Relaxed structures: CaCuO2

In CaCuO2, one Cu atom in 8 was replaced by Si, Mo or Cd. All runs used one cell of 32 atoms, in which the atoms and the lattice relaxed.

Si substituting for Cu in CaCuO2 (P4/mmm), 1 in 8, relaxed in r2SCAN:
{"group": "I-4m2", "cell": {"a": 7.654, "c": 13.507}, "sites": [["Ca", "16j", 0.2403, 0.2428, 0.3687], ["Cu", "2b", 0, 0, 0.5], ["Cu", "2c", 0, 0.5, 0.25], ["Cu", "2d", 0, 0.5, 0.75], ["Cu", "4e", 0, 0, 0.2471], ["Cu", "4f", 0, 0.5, 0.0073], ["O", "8i", 0, 0.18, 0.9362], ["O", "8i", 0, 0.2502, 0.2392], ["O", "8i", 0, 0.2517, 0.7301], ["O", "8i", 0, 0.2586, 0.4842], ["Si", "2a", 0, 0, 0]]}

Si substituting for Cu in CaCuO2 (P4/mmm), 1 in 8, relaxed in PBEsol:
{"group": "I-4m2", "cell": {"a": 7.618, "c": 13.466}, "sites": [["Ca", "16j", 0.2397, 0.2432, 0.3686], ["Cu", "2b", 0, 0, 0.5], ["Cu", "2c", 0, 0.5, 0.25], ["Cu", "2d", 0, 0.5, 0.75], ["Cu", "4e", 0, 0, 0.2478], ["Cu", "4f", 0, 0.5, 0.0057], ["O", "8i", 0, 0.1825, 0.9362], ["O", "8i", 0, 0.2503, 0.238], ["O", "8i", 0, 0.2514, 0.729], ["O", "8i", 0, 0.2585, 0.4827], ["Si", "2a", 0, 0, 0]]}

Si substituting for Cu in CaCuO2 (P4/mmm), 1 in 8, relaxed in r2SCAN+SOC:
{"group": "I-4m2", "cell": {"a": 7.654, "c": 13.503}, "sites": [["Ca", "16j", 0.2403, 0.2427, 0.3687], ["Cu", "2b", 0, 0, 0.5], ["Cu", "2c", 0, 0.5, 0.25], ["Cu", "2d", 0, 0.5, 0.75], ["Cu", "4e", 0, 0, 0.2469], ["Cu", "4f", 0, 0.5, 0.0074], ["O", "8i", 0, 0.18, 0.9362], ["O", "8i", 0, 0.2502, 0.2391], ["O", "8i", 0, 0.2518, 0.7302], ["O", "8i", 0, 0.2586, 0.4843], ["Si", "2a", 0, 0, 0]]}

Si substituting for Cu in CaCuO2 (P4/mmm), 1 in 8, relaxed in HSE06:
{"group": "I-4m2", "cell": {"a": 7.672, "c": 13.599}, "sites": [["Ca", "16j", 0.241, 0.2428, 0.3687], ["Cu", "2b", 0, 0, 0.5], ["Cu", "2c", 0, 0.5, 0.25], ["Cu", "2d", 0, 0.5, 0.75], ["Cu", "4e", 0, 0, 0.2461], ["Cu", "4f", 0, 0.5, 0.011], ["O", "8i", 0, 0.1777, 0.9353], ["O", "8i", 0, 0.2499, 0.2403], ["O", "8i", 0, 0.2522, 0.73], ["O", "8i", 0, 0.2588, 0.4816], ["Si", "2a", 0, 0, 0]]}

Mo substituting for Cu in CaCuO2 (P4/mmm), 1 in 8, relaxed in r2SCAN:
{"group": "I4/mmm", "cell": {"a": 7.779, "c": 12.655}, "sites": [["Ca", "16m", 0.2365, 0.2365, 0.1307], ["Cu", "2a", 0, 0, 0], ["Cu", "4c", 0, 0.5, 0], ["Cu", "4d", 0, 0.5, 0.25], ["Cu", "4e", 0, 0, 0.2689], ["Mo", "2b", 0, 0, 0.5], ["O", "8i", 0, 0.2476, 0], ["O", "8j", 0, 0.2413, 0.5], ["O", "16n", 0, 0.2522, 0.2533]]}

Mo substituting for Cu in CaCuO2 (P4/mmm), 1 in 8, relaxed in PBEsol:
{"group": "I4/mmm", "cell": {"a": 7.738, "c": 12.573}, "sites": [["Ca", "16m", 0.2359, 0.2359, 0.1309], ["Cu", "2a", 0, 0, 0], ["Cu", "4c", 0, 0.5, 0], ["Cu", "4d", 0, 0.5, 0.25], ["Cu", "4e", 0, 0, 0.2739], ["Mo", "2b", 0, 0, 0.5], ["O", "8i", 0, 0.2475, 0], ["O", "8j", 0, 0.2426, 0.5], ["O", "16n", 0, 0.2523, 0.254]]}

Mo substituting for Cu in CaCuO2 (P4/mmm), 1 in 8, relaxed in r2SCAN+SOC:
{"group": "I4/mmm", "cell": {"a": 7.779, "c": 12.657}, "sites": [["Ca", "16m", 0.2365, 0.2365, 0.1306], ["Cu", "2a", 0, 0, 0], ["Cu", "4c", 0, 0.5, 0], ["Cu", "4d", 0, 0.5, 0.25], ["Cu", "4e", 0, 0, 0.2685], ["Mo", "2b", 0, 0, 0.5], ["O", "8i", 0, 0.2475, 0], ["O", "8j", 0, 0.2413, 0.5], ["O", "16n", 0, 0.2522, 0.2532]]}

Mo substituting for Cu in CaCuO2 (P4/mmm), 1 in 8, relaxed in HSE06:
{"group": "I4/mmm", "cell": {"a": 7.805, "c": 12.73}, "sites": [["Ca", "16m", 0.237, 0.237, 0.1312], ["Cu", "2a", 0, 0, 0], ["Cu", "4c", 0, 0.5, 0], ["Cu", "4d", 0, 0.5, 0.25], ["Cu", "4e", 0, 0, 0.2653], ["Mo", "2b", 0, 0, 0.5], ["O", "8i", 0, 0.2421, 0], ["O", "8j", 0, 0.2383, 0.5], ["O", "16n", 0, 0.2536, 0.2521]]}

Cd substituting for Cu in CaCuO2 (P4/mmm), 1 in 8, relaxed in r2SCAN:
{"group": "I4mm", "cell": {"a": 7.777, "c": 12.625}, "sites": [["Ca", "8c", 0.2414, 0.2414, 0.7479], ["Ca", "8c", 0.2472, 0.2472, 0.0005], ["Cd", "2a", 0, 0, 0.3511], ["Cu", "2a", 0, 0, 0.127], ["Cu", "2a", 0, 0, 0.6224], ["Cu", "2a", 0, 0, 0.8766], ["Cu", "4b", 0, 0.5, 0.1255], ["Cu", "4b", 0, 0.5, 0.3744], ["O", "8d", 0, 0.248, 0.8749], ["O", "8d", 0, 0.2493, 0.6245], ["O", "8d", 0, 0.25, 0.1269], ["O", "8d", 0, 0.2661, 0.3776]]}

Cd substituting for Cu in CaCuO2 (P4/mmm), 1 in 8, relaxed in PBEsol:
{"group": "I4mm", "cell": {"a": 7.738, "c": 12.578}, "sites": [["Ca", "8c", 0.2407, 0.2407, 0.7477], ["Ca", "8c", 0.2478, 0.2478, 0.0004], ["Cd", "2a", 0, 0, 0.3464], ["Cu", "2a", 0, 0, 0.1268], ["Cu", "2a", 0, 0, 0.6228], ["Cu", "2a", 0, 0, 0.8769], ["Cu", "4b", 0, 0.5, 0.1258], ["Cu", "4b", 0, 0.5, 0.374], ["O", "8d", 0, 0.2481, 0.8747], ["O", "8d", 0, 0.2493, 0.6247], ["O", "8d", 0, 0.2502, 0.127], ["O", "8d", 0, 0.2654, 0.3787]]}

Cd substituting for Cu in CaCuO2 (P4/mmm), 1 in 8, relaxed in r2SCAN+SOC:
{"group": "I4mm", "cell": {"a": 7.776, "c": 12.627}, "sites": [["Ca", "8c", 0.2414, 0.2414, 0.7477], ["Ca", "8c", 0.2472, 0.2472, 0.0007], ["Cd", "2a", 0, 0, 0.3514], ["Cu", "2a", 0, 0, 0.1272], ["Cu", "2a", 0, 0, 0.6223], ["Cu", "2a", 0, 0, 0.8765], ["Cu", "4b", 0, 0.5, 0.1255], ["Cu", "4b", 0, 0.5, 0.3744], ["O", "8d", 0, 0.2479, 0.8748], ["O", "8d", 0, 0.2494, 0.6244], ["O", "8d", 0, 0.2501, 0.1269], ["O", "8d", 0, 0.2662, 0.3775]]}

Cd substituting for Cu in CaCuO2 (P4/mmm), 1 in 8, relaxed in HSE06:
{"group": "I4mm", "cell": {"a": 7.797, "c": 12.675}, "sites": [["Ca", "8c", 0.2432, 0.2432, 0.7478], ["Ca", "8c", 0.2442, 0.2442, 0.0012], ["Cd", "2a", 0, 0, 0.371], ["Cu", "2a", 0, 0, 0.1272], ["Cu", "2a", 0, 0, 0.6219], ["Cu", "2a", 0, 0, 0.8748], ["Cu", "4b", 0, 0.5, 0.1247], ["Cu", "4b", 0, 0.5, 0.3745], ["O", "8d", 0, 0.2497, 0.6236], ["O", "8d", 0, 0.2498, 0.1259], ["O", "8d", 0, 0.2502, 0.8746], ["O", "8d", 0, 0.2673, 0.375]]}
